Relaxed structures from a DFT study of Sr on Ge's site in Ge (Fd-3m)

They can include metastable forms and reference structures, such as a clean host or a free molecule. Learned potentials proposed many of the starting structures, and made any amorphous part.

A periodic cell (Ge127Sr), relaxed in r2SCAN:
128
Lattice="11.353 -11.353 0 11.353 0 11.353 0 -11.353 11.353" pbc="T T T"
Sr 0.483 -0.498 0.398
Ge 10.796 -9.406 1.968
Ge 7.831 -6.4 2.15
Ge 4.997 -3.585 2.152
Ge 2.467 -0.822 2.487
Ge 9.269 -10.577 3.517
Ge 12.085 -13.49 3.607
Ge 6.396 -7.818 3.555
Ge 3.548 -4.986 3.554
Ge 10.653 -6.473 4.911
Ge 10.629 -12.038 4.97
Ge 7.802 -9.255 4.97
Ge 13.474 -9.188 5.003
Ge 4.972 -6.408 4.972
Ge 2.143 -3.598 5.006
Ge 7.815 -3.56 4.971
Ge 5.042 -0.74 5.049
Ge 12.06 -16.344 6.418
Ge 9.237 -13.483 6.393
Ge 14.902 -13.496 6.406
Ge 6.389 -10.66 6.389
Ge 12.076 -10.653 6.399
Ge 3.55 -7.817 6.397
Ge 9.219 -7.828 6.381
Ge 6.39 -4.98 6.387
Ge 10.661 -3.687 7.689
Ge 10.645 -14.909 7.815
Ge 7.815 -12.069 7.808
Ge 13.488 -12.071 7.82
Ge 4.961 -9.261 7.8
Ge 10.645 -9.235 7.806
Ge 16.347 -9.234 7.822
Ge 2.134 -6.407 7.823
Ge 7.801 -6.413 7.806
Ge 13.499 -6.396 7.82
Ge 4.969 -3.573 7.814
Ge 7.879 -0.728 7.887
Ge 9.239 -16.332 9.244
Ge 14.903 -16.343 9.241
Ge 6.394 -13.481 9.235
Ge 12.072 -13.497 9.237
Ge 17.726 -13.504 9.241
Ge 9.233 -10.653 9.235
Ge 14.91 -10.648 9.235
Ge 6.37 -7.831 9.221
Ge 12.067 -7.817 9.229
Ge 9.214 -4.982 9.218
Ge 12.133 -19.185 9.284
Ge 3.506 -10.572 9.273
Ge 9.798 -1.469 9.795
Ge 7.813 -14.908 10.648
Ge 10.652 -12.075 10.648
Ge 4.971 -12.031 10.621
Ge 7.808 -9.231 10.641
Ge 13.485 -9.232 10.648
Ge 10.639 -6.399 10.636
Ge 10.652 -17.77 10.65
Ge 13.485 -14.92 10.655
Ge 16.319 -12.073 10.652
Ge 19.163 -9.157 10.697
Ge 4.919 -6.463 10.657
Ge 16.31 -6.378 10.653
Ge 7.707 -3.66 10.663
Ge 13.478 -3.534 10.666
Ge 1.956 -9.38 10.8
Ge 14.826 -19.235 12.028
Ge 9.291 -19.185 12.141
Ge 17.673 -16.418 12.085
Ge 6.411 -16.343 12.065
Ge 12.07 -16.349 12.073
Ge 20.451 -13.573 12.072
Ge 3.601 -13.471 12.081
Ge 9.234 -13.495 12.074
Ge 14.905 -13.499 12.072
Ge 6.398 -10.65 12.073
Ge 12.071 -10.658 12.071
Ge 17.751 -10.649 12.061
Ge 9.23 -7.818 12.07
Ge 14.906 -7.816 12.069
Ge 12.063 -4.983 12.062
Ge 13.484 -17.781 13.486
Ge 10.656 -14.918 13.481
Ge 16.318 -14.927 13.485
Ge 7.819 -12.069 13.485
Ge 13.49 -12.076 13.489
Ge 19.165 -12.048 13.509
Ge 4.994 -9.193 13.462
Ge 10.651 -9.237 13.483
Ge 16.332 -9.234 13.481
Ge 7.818 -6.398 13.491
Ge 13.483 -6.402 13.483
Ge 10.668 -3.546 13.482
Ge 12.025 -19.254 14.823
Ge 17.76 -19.159 14.923
Ge 9.241 -16.331 14.911
Ge 14.897 -16.343 14.898
Ge 20.582 -16.305 14.909
Ge 6.4 -13.487 14.906
Ge 12.068 -13.498 14.907
Ge 17.736 -13.492 14.896
Ge 9.229 -10.648 14.914
Ge 14.907 -10.649 14.904
Ge 12.062 -7.815 14.909
Ge 15.044 -21.894 15.043
Ge 16.327 -17.741 16.326
Ge 13.49 -14.923 16.316
Ge 19.16 -14.891 16.325
Ge 10.65 -12.076 16.319
Ge 16.322 -12.076 16.315
Ge 7.813 -9.236 16.341
Ge 13.486 -9.233 16.324
Ge 10.65 -6.38 16.314
Ge 20.589 -19.148 17.74
Ge 12.092 -16.435 17.66
Ge 17.75 -16.326 17.746
Ge 9.241 -13.505 17.74
Ge 14.904 -13.492 17.735
Ge 12.065 -10.654 17.744
Ge 17.786 -22.012 17.794
Ge 14.93 -19.158 17.773
Ge 10.698 -9.171 19.149
Ge 19.171 -17.738 19.168
Ge 16.333 -14.894 19.156
Ge 13.515 -12.05 19.16
Ge 12.064 -13.596 20.42
Ge 20.617 -21.851 20.618
Ge 17.739 -19.139 20.595
Ge 14.907 -16.297 20.584

A periodic cell (Ge127Sr, charge -1, atomic moments summing to 0.6 μB), relaxed in r2SCAN:
128
Lattice="11.353 -11.353 0 11.353 0 11.353 0 -11.353 11.353" pbc="T T T"
Sr 12.432 -11.03 1.792
Ge 10.437 -9.015 2.078
Ge 7.746 -6.333 2.142
Ge 4.918 -3.506 2.111
Ge 3.006 -1.587 2.948
Ge 9.193 -10.588 3.516
Ge 12.04 -13.603 3.648
Ge 6.377 -7.811 3.558
Ge 3.542 -4.976 3.563
Ge 10.628 -12.027 4.941
Ge 13.442 -9.21 4.942
Ge 7.782 -9.228 4.991
Ge 4.959 -6.394 4.975
Ge 10.639 -6.367 4.992
Ge 7.806 -3.543 4.973
Ge 2.106 -3.652 5.074
Ge 5.063 -0.691 5.071
Ge 9.22 -13.474 6.359
Ge 14.907 -13.493 6.402
Ge 6.366 -10.646 6.4
Ge 12.059 -10.643 6.39
Ge 3.538 -7.809 6.4
Ge 9.218 -7.807 6.392
Ge 6.385 -4.97 6.396
Ge 12.042 -16.396 6.478
Ge 10.632 -14.889 7.795
Ge 7.805 -12.065 7.793
Ge 13.481 -12.066 7.805
Ge 4.945 -9.233 7.812
Ge 10.638 -9.226 7.807
Ge 16.305 -9.214 7.794
Ge 7.803 -6.387 7.817
Ge 13.479 -6.389 7.793
Ge 4.968 -3.553 7.826
Ge 10.644 -3.533 7.808
Ge 2.112 -6.449 7.875
Ge 7.861 -0.699 7.872
Ge 9.21 -16.299 9.21
Ge 14.903 -16.34 9.241
Ge 6.381 -13.476 9.216
Ge 12.057 -13.484 9.225
Ge 17.753 -13.489 9.241
Ge 3.493 -10.583 9.243
Ge 9.217 -10.648 9.226
Ge 14.898 -10.641 9.224
Ge 6.374 -7.809 9.227
Ge 12.062 -7.805 9.225
Ge 9.223 -4.958 9.229
Ge 12.082 -19.233 9.298
Ge 10.645 -17.718 10.607
Ge 7.79 -14.899 10.639
Ge 13.477 -14.908 10.639
Ge 10.639 -12.064 10.639
Ge 16.324 -12.059 10.639
Ge 4.96 -12.023 10.587
Ge 7.795 -9.229 10.641
Ge 13.479 -9.225 10.641
Ge 19.134 -9.227 10.606
Ge 10.647 -6.38 10.64
Ge 16.314 -6.377 10.638
Ge 13.437 -3.547 10.581
Ge 4.962 -6.402 10.668
Ge 7.814 -3.547 10.668
Ge 1.948 -9.416 10.77
Ge 10.829 -0.539 10.76
Ge 3.505 -13.448 11.946
Ge 14.838 -19.219 11.972
Ge 9.098 -19.035 11.986
Ge 20.634 -13.424 11.97
Ge 6.354 -16.296 12.064
Ge 12.055 -16.324 12.065
Ge 17.742 -16.328 12.06
Ge 9.215 -13.482 12.061
Ge 14.899 -13.482 12.056
Ge 6.376 -10.653 12.065
Ge 12.057 -10.644 12.066
Ge 17.741 -10.638 12.064
Ge 9.223 -7.806 12.056
Ge 14.896 -7.8 12.062
Ge 12.07 -4.961 12.063
Ge 13.492 -17.762 13.445
Ge 19.181 -12.074 13.445
Ge 4.952 -9.203 13.447
Ge 10.621 -3.536 13.446
Ge 10.637 -14.9 13.476
Ge 16.321 -14.903 13.471
Ge 7.801 -12.066 13.483
Ge 13.478 -12.067 13.476
Ge 10.635 -9.223 13.48
Ge 16.313 -9.224 13.475
Ge 7.808 -6.39 13.483
Ge 13.479 -6.388 13.483
Ge 17.736 -19.167 14.897
Ge 12.007 -19.127 14.871
Ge 9.223 -16.315 14.911
Ge 14.888 -16.326 14.88
Ge 20.585 -16.319 14.897
Ge 6.387 -13.481 14.915
Ge 12.054 -13.482 14.903
Ge 17.744 -13.47 14.88
Ge 9.221 -10.647 14.907
Ge 14.894 -10.642 14.902
Ge 12.058 -7.808 14.906
Ge 15.015 -21.975 14.998
Ge 16.316 -17.735 16.298
Ge 13.482 -14.903 16.309
Ge 19.152 -14.899 16.296
Ge 10.643 -12.059 16.326
Ge 16.32 -12.065 16.309
Ge 7.804 -9.226 16.324
Ge 13.474 -9.229 16.324
Ge 10.639 -6.39 16.325
Ge 14.888 -19.155 17.712
Ge 20.579 -19.166 17.743
Ge 17.735 -16.317 17.73
Ge 14.894 -13.477 17.733
Ge 17.808 -21.981 17.83
Ge 12.061 -16.306 17.751
Ge 9.221 -13.477 17.751
Ge 12.061 -10.645 17.758
Ge 19.153 -17.736 19.145
Ge 16.315 -14.898 19.144
Ge 13.486 -12.069 19.169
Ge 10.639 -9.223 19.176
Ge 20.645 -22.021 20.647
Ge 17.715 -19.147 20.561
Ge 14.893 -16.32 20.565
Ge 11.998 -13.436 20.589

A periodic cell (Ge127Sr, charge -1, atomic moments summing to 0.6 μB), relaxed in r2SCAN:
128
Lattice="11.353 -11.353 0 11.353 0 11.353 0 -11.353 11.353" pbc="T T T"
Sr 12.054 -10.628 1.96
Ge 7.826 -6.41 2.079
Ge 4.948 -3.53 2.082
Ge 9.954 -8.535 2.748
Ge 2.794 -1.374 2.72
Ge 6.4 -7.806 3.542
Ge 3.545 -4.953 3.541
Ge 12.019 -13.578 3.599
Ge 9.126 -10.687 3.598
Ge 4.967 -6.385 4.945
Ge 7.804 -3.55 4.944
Ge 10.638 -12.067 4.978
Ge 7.743 -9.247 5.025
Ge 13.487 -9.22 4.978
Ge 10.664 -6.323 5.03
Ge 2.108 -3.609 5.025
Ge 5.029 -0.69 5.028
Ge 12.056 -16.373 6.445
Ge 9.212 -13.494 6.381
Ge 14.9 -13.483 6.38
Ge 6.331 -10.649 6.446
Ge 12.062 -10.644 6.397
Ge 3.549 -7.803 6.377
Ge 9.222 -7.806 6.378
Ge 6.385 -4.967 6.376
Ge 10.638 -14.904 7.801
Ge 7.801 -12.068 7.801
Ge 13.485 -12.069 7.804
Ge 4.916 -9.224 7.838
Ge 10.636 -9.22 7.803
Ge 16.323 -9.22 7.802
Ge 2.128 -6.436 7.837
Ge 7.802 -6.388 7.797
Ge 13.485 -6.384 7.801
Ge 4.966 -3.55 7.799
Ge 10.64 -3.495 7.84
Ge 7.855 -0.712 7.838
Ge 9.219 -16.315 9.217
Ge 14.904 -16.329 9.222
Ge 6.39 -13.487 9.218
Ge 12.057 -13.484 9.225
Ge 17.746 -13.488 9.221
Ge 9.221 -10.647 9.223
Ge 14.901 -10.641 9.222
Ge 6.376 -7.801 9.222
Ge 12.064 -7.805 9.222
Ge 9.217 -4.96 9.219
Ge 12.116 -19.233 9.271
Ge 3.472 -10.589 9.27
Ge 10.684 -17.733 10.583
Ge 7.796 -14.909 10.639
Ge 13.48 -14.907 10.634
Ge 10.641 -12.063 10.639
Ge 16.325 -12.063 10.632
Ge 4.974 -12.02 10.582
Ge 19.152 -9.267 10.579
Ge 7.799 -9.224 10.633
Ge 13.482 -9.223 10.637
Ge 10.641 -6.382 10.631
Ge 16.327 -6.379 10.638
Ge 7.8 -3.553 10.648
Ge 13.439 -3.555 10.58
Ge 4.969 -6.384 10.65
Ge 1.937 -9.416 10.797
Ge 10.832 -0.517 10.805
Ge 9.222 -19.158 11.926
Ge 3.556 -13.492 11.926
Ge 14.852 -19.205 11.953
Ge 20.621 -13.437 11.951
Ge 6.385 -16.323 12.069
Ge 12.056 -16.321 12.06
Ge 17.737 -16.32 12.064
Ge 9.219 -13.486 12.058
Ge 14.9 -13.482 12.053
Ge 6.386 -10.649 12.059
Ge 12.062 -10.643 12.062
Ge 17.74 -10.638 12.057
Ge 9.223 -7.805 12.054
Ge 14.904 -7.802 12.056
Ge 12.065 -4.967 12.056
Ge 13.519 -17.743 13.43
Ge 19.161 -12.101 13.427
Ge 4.963 -9.187 13.427
Ge 10.605 -3.544 13.427
Ge 10.635 -14.905 13.477
Ge 16.318 -14.896 13.478
Ge 7.801 -12.07 13.477
Ge 13.483 -12.066 13.473
Ge 10.64 -9.223 13.473
Ge 16.322 -9.219 13.475
Ge 7.806 -6.389 13.477
Ge 13.485 -6.385 13.473
Ge 17.74 -19.167 14.896
Ge 9.223 -16.339 14.896
Ge 14.893 -16.316 14.895
Ge 20.585 -16.324 14.895
Ge 6.368 -13.482 14.897
Ge 12.057 -13.482 14.896
Ge 17.736 -13.471 14.897
Ge 9.223 -10.648 14.896
Ge 14.899 -10.64 14.896
Ge 12.066 -7.807 14.896
Ge 15 -21.956 14.954
Ge 12.104 -19.06 14.956
Ge 16.321 -17.736 16.298
Ge 13.476 -14.896 16.318
Ge 19.154 -14.904 16.297
Ge 10.646 -12.059 16.316
Ge 16.313 -12.057 16.319
Ge 7.809 -9.229 16.318
Ge 13.477 -9.228 16.316
Ge 10.648 -6.391 16.317
Ge 20.584 -19.165 17.738
Ge 14.911 -19.148 17.735
Ge 17.738 -16.32 17.732
Ge 9.22 -13.485 17.73
Ge 14.893 -13.475 17.738
Ge 12.062 -10.644 17.749
Ge 17.793 -21.991 17.8
Ge 12.067 -16.264 17.803
Ge 19.159 -17.741 19.144
Ge 16.317 -14.9 19.144
Ge 13.481 -12.063 19.171
Ge 10.643 -9.224 19.171
Ge 20.653 -22.053 20.623
Ge 17.733 -19.154 20.57
Ge 14.904 -16.326 20.569
Ge 12.006 -13.403 20.627

A periodic cell (Ge53Sr, charge -1, atomic moments summing to 0.7 μB), relaxed in r2SCAN:
54
Lattice="8.5147 -8.5147 0 8.5147 0 8.5147 0 -8.5147 8.5147" pbc="T T T"
Sr 8.299 -8.671 0.648
Ge 7.926 -6.205 2.122
Ge 2.286 -0.6 2.086
Ge 5.024 -3.496 2.165
Ge 9.326 -10.583 3.481
Ge 6.451 -7.704 3.487
Ge 3.571 -4.947 3.535
Ge 7.864 -9.172 4.885
Ge 4.945 -6.418 4.95
Ge 2.102 -3.571 4.949
Ge 10.703 -6.337 4.97
Ge 7.854 -3.513 5.032
Ge 4.987 -0.666 5.012
Ge 6.456 -10.578 6.336
Ge 9.292 -13.523 6.44
Ge 12.043 -10.662 6.367
Ge 9.26 -7.773 6.362
Ge 3.508 -7.74 6.44
Ge 6.368 -4.991 6.366
Ge 6.908 -1.614 6.937
Ge 7.851 -12.024 7.749
Ge 5.005 -9.186 7.747
Ge 10.656 -9.211 7.787
Ge 7.821 -6.378 7.786
Ge 4.767 -3.751 7.789
Ge 13.521 -6.307 7.858
Ge 10.734 -3.526 7.856
Ge 1.831 -6.686 7.973
Ge 11.873 -13.673 9.19
Ge 6.444 -13.382 9.244
Ge 14.674 -10.879 9.222
Ge 3.651 -10.597 9.241
Ge 9.248 -10.631 9.228
Ge 6.399 -7.788 9.224
Ge 12.077 -7.784 9.214
Ge 9.249 -4.959 9.215
Ge 10.675 -12.07 10.623
Ge 7.824 -9.207 10.637
Ge 13.494 -9.215 10.633
Ge 4.96 -6.362 10.622
Ge 10.651 -6.384 10.65
Ge 7.817 -3.547 10.635
Ge 12.111 -16.289 12.099
Ge 14.92 -13.479 12.057
Ge 9.271 -13.417 12.123
Ge 6.429 -10.605 12.109
Ge 12.076 -10.627 12.056
Ge 9.233 -7.802 12.092
Ge 13.532 -12.021 13.464
Ge 10.676 -9.216 13.501
Ge 7.82 -6.359 13.501
Ge 14.904 -16.252 14.949
Ge 12.129 -13.43 14.919
Ge 9.307 -10.634 14.972

A periodic cell (Ge53Sr, charge -1, atomic moments summing to 0.6 μB), relaxed in r2SCAN:
54
Lattice="8.5147 -8.5147 0 8.5147 0 8.5147 0 -8.5147 8.5147" pbc="T T T"
Sr 9.556 -8.154 1.874
Ge 7.574 -6.153 1.986
Ge 4.816 -3.396 2.151
Ge 2.981 -1.56 2.912
Ge 6.354 -7.73 3.463
Ge 9.195 -10.781 3.642
Ge 3.522 -4.977 3.555
Ge 7.787 -9.17 4.883
Ge 10.583 -6.369 4.879
Ge 7.811 -3.519 4.945
Ge 4.935 -6.399 4.953
Ge 2.085 -3.677 5.088
Ge 5.091 -0.667 5.087
Ge 6.364 -10.614 6.287
Ge 6.368 -4.948 6.346
Ge 12.076 -10.659 6.375
Ge 9.213 -7.794 6.353
Ge 3.463 -7.747 6.366
Ge 9.185 -13.59 6.482
Ge 7.765 -12.027 7.736
Ge 4.95 -9.175 7.691
Ge 13.442 -6.341 7.73
Ge 10.586 -3.538 7.683
Ge 10.64 -9.22 7.758
Ge 7.787 -6.369 7.761
Ge 4.964 -3.551 7.817
Ge 1.878 -6.65 7.921
Ge 8.066 -0.475 7.909
Ge 3.438 -10.547 9.046
Ge 11.966 -13.563 9.062
Ge 6.196 -13.297 9.144
Ge 14.978 -10.549 9.059
Ge 9.2 -10.634 9.177
Ge 6.367 -7.809 9.179
Ge 12.056 -7.779 9.174
Ge 9.229 -4.949 9.181
Ge 10.638 -12.087 10.541
Ge 13.507 -9.215 10.543
Ge 7.792 -9.215 10.603
Ge 4.931 -6.368 10.556
Ge 10.636 -6.375 10.603
Ge 7.787 -3.51 10.553
Ge 12.048 -10.626 11.947
Ge 9.154 -13.45 11.974
Ge 14.895 -13.472 11.991
Ge 9.215 -7.794 12.031
Ge 6.393 -10.612 12.07
Ge 12.197 -16.292 12.156
Ge 13.459 -12.041 13.371
Ge 10.649 -9.23 13.416
Ge 7.783 -6.369 13.437
Ge 12.027 -13.46 14.793
Ge 9.166 -10.568 14.871
Ge 15.004 -16.284 14.999

A periodic cell (Ge53Sr), relaxed in HSE06:
54
Lattice="8.5147 -8.5147 0 8.5147 0 8.5147 0 -8.5147 8.5147" pbc="T T T"
Sr 9.034 -7.572 1.99
Ge 2.483 -1.061 2.051
Ge 5.156 -3.735 2.268
Ge 7.027 -5.606 2.649
Ge 9.283 -10.69 3.471
Ge 6.203 -7.78 3.593
Ge 3.508 -5.019 3.593
Ge 7.854 -9.184 4.839
Ge 10.607 -6.438 4.843
Ge 2.116 -3.568 4.982
Ge 4.998 -0.699 4.987
Ge 4.831 -6.431 5.111
Ge 7.845 -3.407 5.13
Ge 6.415 -10.631 6.237
Ge 9.222 -7.804 6.349
Ge 9.279 -13.58 6.38
Ge 12.083 -10.663 6.368
Ge 6.364 -4.953 6.378
Ge 3.429 -7.854 6.5
Ge 7.883 -12.008 7.646
Ge 13.438 -6.455 7.645
Ge 5.027 -9.258 7.735
Ge 10.653 -9.228 7.746
Ge 10.675 -3.614 7.735
Ge 7.8 -6.386 7.759
Ge 4.965 -3.554 7.828
Ge 1.854 -6.646 7.95
Ge 8.062 -0.425 7.971
Ge 6.442 -13.524 8.906
Ge 11.974 -13.579 9.059
Ge 3.791 -10.89 9.109
Ge 14.994 -10.559 9.056
Ge 9.225 -10.636 9.184
Ge 6.399 -7.824 9.19
Ge 12.06 -7.796 9.182
Ge 9.236 -4.982 9.19
Ge 10.663 -12.084 10.537
Ge 13.503 -9.241 10.533
Ge 4.942 -6.383 10.54
Ge 7.8 -3.521 10.54
Ge 7.818 -9.227 10.612
Ge 10.642 -6.399 10.611
Ge 12.118 -16.384 11.991
Ge 14.915 -13.495 11.953
Ge 12.064 -10.64 11.987
Ge 9.2 -13.289 12.126
Ge 6.443 -10.608 12.111
Ge 9.232 -7.814 12.052
Ge 13.499 -12.076 13.355
Ge 10.661 -9.247 13.445
Ge 7.795 -6.374 13.421
Ge 12.054 -13.507 14.75
Ge 15.003 -16.371 14.898
Ge 9.272 -10.517 15.033

A periodic cell (Ge53Sr, charge -1, net moment 1 μB), relaxed in HSE06:
54
Lattice="8.5147 -8.5147 0 8.5147 0 8.5147 0 -8.5147 8.5147" pbc="T T T"
Sr 8.888 -7.444 1.883
Ge 2.36 -0.929 1.972
Ge 5.113 -3.699 2.15
Ge 6.957 -5.529 2.92
Ge 9.299 -10.668 3.457
Ge 6.247 -7.832 3.635
Ge 3.537 -4.998 3.555
Ge 7.862 -9.238 4.878
Ge 10.666 -6.447 4.884
Ge 2.119 -3.573 4.946
Ge 5.004 -0.702 4.946
Ge 4.84 -6.432 5.084
Ge 7.85 -3.421 5.095
Ge 6.419 -10.662 6.284
Ge 12.086 -10.662 6.343
Ge 9.287 -13.562 6.363
Ge 9.236 -7.816 6.353
Ge 6.371 -4.957 6.373
Ge 3.439 -7.843 6.479
Ge 7.86 -12.073 7.69
Ge 5.003 -9.262 7.731
Ge 13.498 -6.443 7.683
Ge 10.681 -3.588 7.731
Ge 10.663 -9.244 7.757
Ge 7.808 -6.391 7.757
Ge 4.966 -3.55 7.815
Ge 1.866 -6.633 7.916
Ge 8.054 -0.437 7.931
Ge 6.491 -13.588 9.051
Ge 11.983 -13.578 9.058
Ge 3.732 -10.831 9.136
Ge 14.998 -10.563 9.056
Ge 9.224 -10.66 9.182
Ge 6.394 -7.83 9.178
Ge 12.08 -7.8 9.178
Ge 9.246 -4.976 9.178
Ge 13.519 -9.242 10.549
Ge 4.942 -6.39 10.541
Ge 7.812 -3.518 10.541
Ge 10.665 -12.099 10.554
Ge 7.813 -9.239 10.603
Ge 10.653 -6.396 10.601
Ge 14.921 -13.497 11.948
Ge 12.1 -16.394 11.976
Ge 12.073 -10.648 11.991
Ge 9.233 -7.816 12.032
Ge 6.419 -10.644 12.07
Ge 9.26 -13.342 12.167
Ge 13.507 -12.083 13.37
Ge 10.661 -9.246 13.434
Ge 7.801 -6.378 13.418
Ge 12.089 -13.512 14.799
Ge 14.988 -16.382 14.878
Ge 9.26 -10.53 15.007

A periodic cell (Ge53Sr, charge -2), relaxed in HSE06:
54
Lattice="8.5147 -8.5147 0 8.5147 0 8.5147 0 -8.5147 8.5147" pbc="T T T"
Sr 9.726 -8.553 1.588
Ge 7.888 -6.383 1.93
Ge 4.984 -3.563 2.098
Ge 3.094 -1.665 3.138
Ge 6.438 -7.696 3.489
Ge 3.57 -4.972 3.588
Ge 9.208 -10.755 3.712
Ge 7.789 -9.173 4.943
Ge 10.59 -6.325 4.94
Ge 4.968 -6.424 4.976
Ge 7.83 -3.517 4.956
Ge 5.012 -0.674 5.033
Ge 2.117 -3.674 5.12
Ge 12.088 -10.655 6.439
Ge 6.375 -10.607 6.366
Ge 9.232 -7.787 6.398
Ge 3.483 -7.731 6.423
Ge 6.383 -4.944 6.375
Ge 9.201 -13.578 6.499
Ge 7.787 -12.042 7.783
Ge 4.935 -9.195 7.771
Ge 10.656 -9.212 7.817
Ge 7.795 -6.368 7.807
Ge 13.479 -6.343 7.769
Ge 10.608 -3.509 7.751
Ge 7.979 -0.459 7.818
Ge 4.988 -3.558 7.864
Ge 1.872 -6.616 7.956
Ge 11.975 -13.547 9.111
Ge 14.989 -10.535 9.095
Ge 6.389 -13.473 9.221
Ge 3.541 -10.654 9.199
Ge 9.221 -10.641 9.228
Ge 6.368 -7.805 9.231
Ge 12.088 -7.775 9.222
Ge 9.24 -4.943 9.226
Ge 10.657 -12.085 10.611
Ge 7.801 -9.22 10.644
Ge 13.553 -9.193 10.602
Ge 4.92 -6.367 10.607
Ge 10.661 -6.367 10.644
Ge 7.81 -3.486 10.603
Ge 9.149 -13.464 12.016
Ge 14.895 -13.454 12.02
Ge 12.075 -10.607 11.994
Ge 12.081 -16.271 12.137
Ge 6.38 -10.637 12.082
Ge 9.232 -7.794 12.067
Ge 13.476 -12.027 13.433
Ge 10.672 -9.219 13.467
Ge 7.791 -6.354 13.45
Ge 14.93 -16.289 14.93
Ge 12.043 -13.443 14.87
Ge 9.165 -10.573 14.895

A periodic cell (Ge53Sr), relaxed in DD-RSH-CAM:
54
Lattice="8.5147 -8.5147 0 8.5147 0 8.5147 0 -8.5147 8.5147" pbc="T T T"
Sr 9.03 -7.567 2.013
Ge 2.484 -1.062 2.035
Ge 5.156 -3.735 2.261
Ge 7.023 -5.6 2.664
Ge 9.283 -10.684 3.464
Ge 6.203 -7.783 3.593
Ge 3.507 -5.017 3.593
Ge 7.857 -9.182 4.835
Ge 10.605 -6.441 4.839
Ge 2.112 -3.566 4.983
Ge 4.996 -0.696 4.988
Ge 4.826 -6.435 5.115
Ge 7.848 -3.401 5.135
Ge 6.418 -10.63 6.233
Ge 9.286 -13.588 6.386
Ge 12.085 -10.665 6.369
Ge 9.222 -7.804 6.35
Ge 6.363 -4.952 6.373
Ge 3.417 -7.853 6.511
Ge 7.886 -12.01 7.643
Ge 13.44 -6.458 7.642
Ge 5.029 -9.256 7.73
Ge 10.654 -9.229 7.747
Ge 10.672 -3.616 7.73
Ge 7.798 -6.384 7.757
Ge 4.967 -3.556 7.832
Ge 1.833 -6.663 7.97
Ge 8.079 -0.404 7.993
Ge 6.447 -13.529 8.906
Ge 11.966 -13.589 9.047
Ge 15.003 -10.551 9.043
Ge 3.801 -10.899 9.096
Ge 9.225 -10.637 9.184
Ge 6.397 -7.822 9.19
Ge 12.062 -7.796 9.182
Ge 9.234 -4.981 9.19
Ge 10.666 -12.09 10.532
Ge 13.509 -9.245 10.527
Ge 4.937 -6.38 10.536
Ge 7.796 -3.517 10.535
Ge 7.818 -9.227 10.613
Ge 10.641 -6.398 10.612
Ge 14.915 -13.495 11.95
Ge 12.112 -16.384 11.984
Ge 12.064 -10.641 11.981
Ge 9.204 -13.288 12.128
Ge 6.44 -10.608 12.111
Ge 9.231 -7.814 12.054
Ge 13.499 -12.076 13.354
Ge 10.662 -9.25 13.446
Ge 7.793 -6.373 13.424
Ge 12.053 -13.51 14.746
Ge 15.012 -16.378 14.905
Ge 9.27 -10.505 15.045

A periodic cell (Ge53Sr, charge -1, net moment 1 μB), relaxed in DD-RSH-CAM:
54
Lattice="8.5147 -8.5147 0 8.5147 0 8.5147 0 -8.5147 8.5147" pbc="T T T"
Sr 8.885 -7.441 1.915
Ge 2.358 -0.927 1.949
Ge 5.118 -3.704 2.144
Ge 6.953 -5.525 2.936
Ge 9.301 -10.66 3.446
Ge 6.244 -7.834 3.636
Ge 3.535 -4.993 3.555
Ge 7.865 -9.235 4.872
Ge 10.664 -6.451 4.878
Ge 2.112 -3.57 4.946
Ge 5.001 -0.696 4.945
Ge 4.834 -6.432 5.088
Ge 7.85 -3.414 5.1
Ge 6.423 -10.662 6.281
Ge 12.087 -10.663 6.342
Ge 9.295 -13.57 6.37
Ge 9.236 -7.817 6.354
Ge 6.369 -4.955 6.372
Ge 3.428 -7.84 6.489
Ge 7.863 -12.076 7.689
Ge 5.004 -9.26 7.726
Ge 13.502 -6.447 7.681
Ge 10.679 -3.59 7.725
Ge 10.664 -9.245 7.758
Ge 7.807 -6.39 7.757
Ge 4.966 -3.55 7.82
Ge 1.844 -6.652 7.938
Ge 8.073 -0.415 7.954
Ge 11.974 -13.588 9.045
Ge 15.007 -10.555 9.042
Ge 6.506 -13.604 9.053
Ge 3.74 -10.84 9.125
Ge 9.223 -10.661 9.183
Ge 6.393 -7.829 9.179
Ge 12.081 -7.799 9.179
Ge 9.245 -4.974 9.178
Ge 10.667 -12.105 10.547
Ge 13.525 -9.245 10.541
Ge 4.937 -6.387 10.537
Ge 7.809 -3.513 10.537
Ge 7.812 -9.238 10.605
Ge 10.652 -6.395 10.602
Ge 14.92 -13.497 11.944
Ge 12.092 -16.396 11.965
Ge 12.073 -10.649 11.984
Ge 9.232 -7.815 12.035
Ge 6.414 -10.644 12.07
Ge 9.263 -13.339 12.17
Ge 13.506 -12.083 13.369
Ge 10.663 -9.248 13.434
Ge 7.799 -6.377 13.421
Ge 12.089 -13.516 14.796
Ge 14.997 -16.389 14.884
Ge 9.257 -10.519 15.018
